Computed properties of Cd2Zn5S5Te2 (R3m)

The starting structure is that of ZnS (R3m), with 2/7 of the Zn replaced by Cd and 2/7 of the S replaced by Te in one ordered arrangement.

How was it computed?
We optimised the atoms and lattice with plane-wave r2SCAN in our DFT code, keeping the symmetry. For comparison we relaxed it with the hybrid HSE06 (our DFT code) and PBEsol (our DFT code).

Computing times, on virtual CPUs of a shared Intel Xeon server
Method | k-points | One run
r2SCAN (our DFT code) | 7×7×7 | 2.9 min on 2 CPUs
PBEsol (our DFT code) | 7×7×7 | 4.2 min on 1 CPU
r2SCAN+SOC (our DFT code) | 7×7×7 | 2.4 min on 8 CPUs
r2SCANh+SOC (our DFT code) | 4×4×4 | 9.3 min on 16 CPUs
HSE06 (our DFT code) | 4×4×4 | 2.3 min on 4 CPUs
One run is the wall time to compute the 14-atom cell from scratch, at fixed geometry with those k-points, plus any analysis of its bands, orbitals and charges, which differs between methods. Semilocal runs correct the energies, forces and stresses of r2SCANh+SOC (our DFT code) and HSE06 (our DFT code) for a coarse k-mesh, and a single run's time leaves them out.

Spin-orbit coupling is left out of the properties listed below, though the crystal holds Te. The formation energy's elemental references include the S8 molecule. The HSE06 k-mesh is coarse, which can put its gap about 0.1 eV off.

Where are the atoms?
The crystal is trigonal (R3m). Its primitive cell in extended XYZ format, in Å:
14
Lattice="-4.0581 0 0 2.0291 -3.5144 0 2.0291 1.1715 23.2719" pbc="T T T"
S -2.029 -1.171 9.399
S 0 -2.343 12.396
S 2.029 -1.171 15.867
S 0 -2.343 18.853
S 0 0 22.324
Zn 0 -2.343 22.99
Zn 0 -2.343 3.401
Zn -2.029 -1.171 7.073
Zn 0 -2.343 10.063
Zn 0 -2.343 16.524
Cd 2.029 -1.171 13.322
Cd 0 0 19.777
Te 0 0 2.357
Te 0 -2.343 6.013

What does the calculation predict?
Property | Method and value
Band gap (eV) | r2SCAN gives 0.57, HSE06 gives 1.03, PBEsol gives 0.08
Formation energy (eV/atom) | r2SCAN gives −0.764, HSE06 gives −0.763, PBEsol gives −0.598
Volume per atom (Å³) | r2SCAN gives 23.71, HSE06 gives 24.02, PBEsol gives 23.16
Bulk modulus (GPa) | PBEsol gives 62

In r2SCAN the gap is direct; the valence edge is mainly Te p; the conduction edge is mainly Zn s and S s. The force field Stillinger-Weber disagrees on the bulk modulus, giving 90 GPa. VdW-DF2 in the program VASP disagrees on the volume per atom, giving 26.42 Å³.

What is known of its stability?
At 0 K, r2SCAN finds no imaginary vibration at the zone centre.